Pt3CoSi4 (P21/m)

This crystal was built from Pt3PdSi4 (P21/m; itself made from PtSi by substitution) by replacing Pd by Co.

Method
The geometry is from PBEsol (VASP, 450 eV cutoff) under symmetry constraints. Values from the machine-learned potential SevenNet-0 follow a separate relaxation.

Computing times, on virtual CPUs of a shared server
Method | k-points | One run
PBEsol (VASP) | 6×9×3 | 2.5 min on 4 CPUs
r2SCAN (VASP) | 6×9×3 | 2.9 min on 16 CPUs
SevenNet-0 | n/a | under 1 s on 1 CPU
One run is the wall time to compute the 16-atom cell from scratch, at fixed geometry with those k-points, plus any analysis of its bands, orbitals and charges, which differs between methods.

The density of states is a broadened average over interpolated bands, and can be 20% or more from the value at the Fermi level itself. The properties listed below are for a state with no moment on Co.

Properties
Formation energy (eV/atom): PBEsol gives −0.734, SevenNet-0 gives −0.659
Volume per atom (Å³): PBEsol gives 13.98, SevenNet-0 gives 14.55
Bulk modulus (GPa): SevenNet-0 gives 168
Density of states within 0.4 eV of E_F (states/eV per atom): PBEsol gives 0.25

It has no band gap in PBEsol, and the states at the Fermi level are mainly Co d and Pt d.

Stability
At 0 K, SevenNet-0 finds no imaginary vibration in a supercell of 64 atoms.

Structure
The crystal is monoclinic (P21/m). Its primitive cell in POSCAR format:
Pt3CoSi4
1.0
5.3889 0 -0.0099
0 3.518 0
-0.0218 0 11.7998
Si Co Pt
8 2 6
Direct
0.6842 0.25 0.7806
0.3158 0.75 0.2194
0.18 0.25 0.9579
0.82 0.75 0.0421
0.7076 0.25 0.3052
0.2924 0.75 0.6948
0.1525 0.25 0.4586
0.8475 0.75 0.5414
0.9999 0.25 0.6496
0.0001 0.75 0.3504
0.5023 0.25 0.0999
0.4977 0.75 0.9001
0.0049 0.25 0.1591
0.9951 0.75 0.8409
0.4996 0.25 0.5949
0.5004 0.75 0.4051